Relaxed structures: Co3SnC

In Co3SnC, one Sn atom in 7 was replaced by As or Sb. All runs used one cell of 35 atoms, in which the atoms and the lattice relaxed.

Co3SnC (Pm-3m), spin-polarized, relaxed in r2SCAN:
{"group": "Pm-3m", "cell": {"a": 3.825}, "sites": [["C", "1b", 0.5, 0.5, 0.5], ["Co", "3c", 0, 0.5, 0.5], ["Sn", "1a", 0, 0, 0]]}

As substituting for Sn in Co3SnC (Pm-3m), 1 in 7, spin-polarized, relaxed in r2SCAN:
{"group": "R-3", "cell": {"a": 14.287, "c": 6.613}, "sites": [["As", "3a", 0, 0, 0], ["C", "3b", 0, 0, 0.5], ["C", "18f", 0.0475, 0.2379, 0.1666], ["Co", "9e", 0, 0.5, 0], ["Co", "18f", 0.0236, 0.1175, 0.3294], ["Co", "18f", 0.0238, 0.6181, 0.3342], ["Co", "18f", 0.0704, 0.8593, 0], ["Sn", "18f", 0.0477, 0.2385, 0.6653]]}

Sb substituting for Sn in Co3SnC (Pm-3m), 1 in 7, spin-polarized, relaxed in r2SCAN:
{"group": "R-3", "cell": {"a": 14.308, "c": 6.63}, "sites": [["C", "3b", 0, 0, 0.5], ["C", "18f", 0.0477, 0.2386, 0.1668], ["Co", "9e", 0, 0.5, 0], ["Co", "18f", 0.0238, 0.1187, 0.3322], ["Co", "18f", 0.024, 0.6186, 0.3333], ["Co", "18f", 0.0711, 0.8578, 0.0001], ["Sb", "3a", 0, 0, 0], ["Sn", "18f", 0.0477, 0.2386, 0.666]]}
